Computed properties of Ir4Sn3Pb5 (P-43m)

Ir4Sn3Pb5 was modelled from IrSn2 (Fm-3m) by replacing 62.5% of the Sn by Pb in an ordered pattern.

How was it computed?
The geometry is from r2SCAN (our DFT code, 500 eV cutoff) under symmetry constraints. Values from the hybrid HSE06 (our DFT code), PBEsol (our DFT code) and the machine-learned potential PET-MAD-S 1.6 follow a separate relaxation.

Computing times, on virtual CPUs of a shared AMD EPYC server
Method | k-points | One run
r2SCAN (our DFT code) | 5×5×5 | 79 s on 1 CPU
r2SCAN (VASP) | 5×5×5 | not given
PBEsol (our DFT code) | 5×5×5 | 40 s on 1 CPU
revTPSS (VASP) | 5×5×5 | not given
HSE06 (our DFT code) | 5×5×5 | 50 s on 8 CPUs
PET-MAD-S 1.6 | n/a | under 1 s on 1 CPU
One run is the wall time to compute the 12-atom cell from scratch, at fixed geometry with those k-points, plus any analysis of its bands, orbitals and charges, which differs between methods.

Where are the atoms?
The crystal is cubic, P-43m (No. 215), with a = 6.540 Å. Its sites are Pb 1a (0, 0, 0), 3c (0, 1/2, 1/2), 1b (1/2, 1/2, 1/2); Sn 3d (0, 0, 1/2); Ir 4e (0.242, 0.242, 0.758).

What is known of its stability?
At 0 K, r2SCAN finds no imaginary vibration at the zone centre. Its r2SCAN energy of mixing from IrSn2 and IrPb2 in the Fm-3m structure is +24 meV/atom.

What does the calculation predict?
Property | r2SCAN | HSE06 | PBEsol | PET-MAD-S 1.6
Formation energy (eV/atom) | −0.033 | −0.073 | 0.012 | −0.051
Volume per atom (Å³) | 23.31 | 23.01 | 22.96 | 23.39
Bulk modulus (GPa) | n/a | 109 | 109 | 91
Shear modulus (GPa) | n/a | 29 | 30 | 29
Debye temperature from elasticity (K) | n/a | 176 | 179 | 178

It has no band gap in r2SCAN. It has none in HSE06 either.